Relaxed structures: In3S4

In In3S4, every In atom was replaced by Al or Ga. Each began in the structure of In3S4, and the atoms and the lattice relaxed within its symmetry.

In3S4 (C2/m), relaxed in rVV10 (VASP):
{"group": "C2/m", "cell": {"a": 14.061, "b": 3.911, "c": 6.652, "beta": 112.31}, "sites": [["In", "2a", 0, 0, 0], ["In", "4i", 0.223, 0.5, 0.7088], ["S", "4i", 0.1273, 0, 0.4569], ["S", "4i", 0.1414, 0.5, 0.0036]]}

In3S4 (C2/m), relaxed in r2SCAN+D4 (our DFT code):
{"group": "C2/m", "cell": {"a": 13.961, "b": 3.818, "c": 6.526, "beta": 113.23}, "sites": [["In", "2a", 0, 0, 0], ["In", "4i", 0.2266, 0.5, 0.713], ["S", "4i", 0.1283, 0, 0.4576], ["S", "4i", 0.14, 0.5, 0.0004]]}

In3S4 (C2/m), relaxed in MS0 (VASP):
{"group": "C2/m", "cell": {"a": 14.078, "b": 3.842, "c": 6.565, "beta": 113.06}, "sites": [["In", "2a", 0, 0, 0], ["In", "4i", 0.2269, 0.5, 0.7135], ["S", "4i", 0.1306, 0, 0.4586], ["S", "4i", 0.1412, 0.5, 0.0009]]}

Al3S4 (C2/m), relaxed in PBEsol (our DFT code):
{"group": "C2/m", "cell": {"a": 12.821, "b": 3.474, "c": 5.987, "beta": 114.56}, "sites": [["Al", "2a", 0, 0, 0], ["Al", "4i", 0.2312, 0.5, 0.7126], ["S", "4i", 0.1264, 0, 0.4567], ["S", "4i", 0.1357, 0.5, 0.9886]]}

Al3S4 (C2/m), relaxed in rVV10 (VASP):
{"group": "C2/m", "cell": {"a": 12.972, "b": 3.545, "c": 6.074, "beta": 113.9}, "sites": [["Al", "2a", 0, 0, 0], ["Al", "4i", 0.2281, 0.5, 0.7101], ["S", "4i", 0.1281, 0, 0.4589], ["S", "4i", 0.136, 0.5, 0.9885]]}

Al3S4 (C2/m), relaxed in r2SCAN+D4 (our DFT code):
{"group": "C2/m", "cell": {"a": 12.81, "b": 3.48, "c": 5.982, "beta": 114.49}, "sites": [["Al", "2a", 0, 0, 0], ["Al", "4i", 0.2296, 0.5, 0.7124], ["S", "4i", 0.1275, 0, 0.4571], ["S", "4i", 0.135, 0.5, 0.9877]]}

Al3S4 (C2/m), relaxed in MS0 (VASP):
{"group": "C2/m", "cell": {"a": 12.853, "b": 3.502, "c": 6.002, "beta": 114.24}, "sites": [["Al", "2a", 0, 0, 0], ["Al", "4i", 0.2291, 0.5, 0.712], ["S", "4i", 0.1295, 0, 0.4578], ["S", "4i", 0.1361, 0.5, 0.9887]]}

Ga3S4 (C2/m), unstable to distortion according to a learned potential, relaxed in PBEsol (our DFT code):
{"group": "C2/m", "cell": {"a": 12.841, "b": 3.546, "c": 6.08, "beta": 112.81}, "sites": [["Ga", "2a", 0, 0, 0], ["Ga", "4i", 0.2259, 0.5, 0.7064], ["S", "4i", 0.126, 0, 0.4559], ["S", "4i", 0.137, 0.5, 0.9912]]}

Ga3S4 (C2/m), unstable to distortion according to a learned potential, relaxed in r2SCAN+D4 (our DFT code):
{"group": "C2/m", "cell": {"a": 12.86, "b": 3.554, "c": 6.082, "beta": 112.87}, "sites": [["Ga", "2a", 0, 0, 0], ["Ga", "4i", 0.2246, 0.5, 0.7061], ["S", "4i", 0.1271, 0, 0.4566], ["S", "4i", 0.136, 0.5, 0.9887]]}
